Computed properties of FeTi2Si2 (P4/mbm)

The starting structure is a calculated one from the Alexandria database (agm003018946).

Method
Our DFT code relaxed the cell in r2SCAN, with our DFT code's soft PAW datasets, plane waves to 500 eV, Gaussian smearing of 0.1 eV. That geometry also served for the hybrid HSE06 (our DFT code). A copy was also relaxed with PBEsol (our DFT code).

Computing times, on virtual CPUs of a shared AMD EPYC server
Method | k-points | One run
r2SCAN (our DFT code) | 5×5×9 | 75 s on 1 CPU
r2SCAN (VASP) | 5×5×9 | not given
PBEsol (our DFT code) | 5×5×9 | 44 s on 1 CPU
r2SCAN+rVV10 (our DFT code) | 5×5×9 | 48 s on 1 CPU
HSE06 (our DFT code) | 5×5×9 | 1.9 min on 8 CPUs
HISS (our DFT code) | 5×5×9 | 98 s on 8 CPUs
PBEsol+DMFT (w2dynamics) | 10×6×6 | not given
One run is the wall time to compute the 10-atom cell from scratch, at fixed geometry with those k-points, plus any analysis of its bands, orbitals and charges, which differs between methods. DMFT's k-points and times are for primitive cells, which can have fewer atoms, and one run covers its bands and all the iterations of its loop.

r2SCAN tends to overstate a metal's moments. HSE06 tends to make a metal's bands too wide and its moments too large, so a GGA is often nearer to measurement. The density of states is a broadened average over interpolated bands, and can be 20% or more from the value at the Fermi level itself. Bulk FeTi2Si2 was computed with parallel spins. At its relaxed geometry under PBEsol, the lower of two antiparallel starts ends within 15 meV per magnetic atom, so the true order is left open. That test may not hold for r2SCAN, which finds much larger moments.

Properties
Formation energy (eV/atom): r2SCAN gives −0.666, PBEsol gives −0.766
Spin moment per atom (μB): r2SCAN gives 0.38, HSE06 gives 0.40, PBEsol gives 0.16
Volume per atom (Å³): r2SCAN gives 14.01, PBEsol gives 13.53
Bulk modulus (GPa): PBEsol gives 176
Density of states at E_F (states/eV per atom): r2SCAN gives 0.44, HSE06 gives 0.28, PBEsol gives 0.61

It has no band gap in r2SCAN, and the states at the Fermi level are mainly Ti d and Fe d. It has none in HSE06 or HISS either. Dynamical mean-field theory (PBEsol+DMFT in w2dynamics; U = 6.6 eV and J = 0.82 eV on Fe d; U = 3.7 eV and J = 0.57 eV on Ti d) describes the paramagnet at 600 K. Such results depend on U and J. The paramagnet is a metal whose quasiparticles are damped, so its mass enhancement is rough. It has a mass enhancement of 2.4 and unscreened d moments of up to 1.1 μB.

Stability
At 0 K, PBEsol finds no imaginary vibration at the zone centre, though the machine-learned potential MACE-MPA-0 finds it unstable against strain.

Structure
The crystal is tetragonal (P4/mbm). Its primitive cell in fractional coordinates:
a, b, c = 6.175, 6.175, 3.674 Å; α, β, γ = 90°, 90°, 90°
Si 0.366 0.866 0.5
Si 0.634 0.134 0.5
Si 0.134 0.366 0.5
Si 0.866 0.634 0.5
Ti 0.1709 0.6709 0
Ti 0.8291 0.3291 0
Ti 0.3291 0.1709 0
Ti 0.6709 0.8291 0
Fe 0 0 0.5
Fe 0.5 0.5 0.5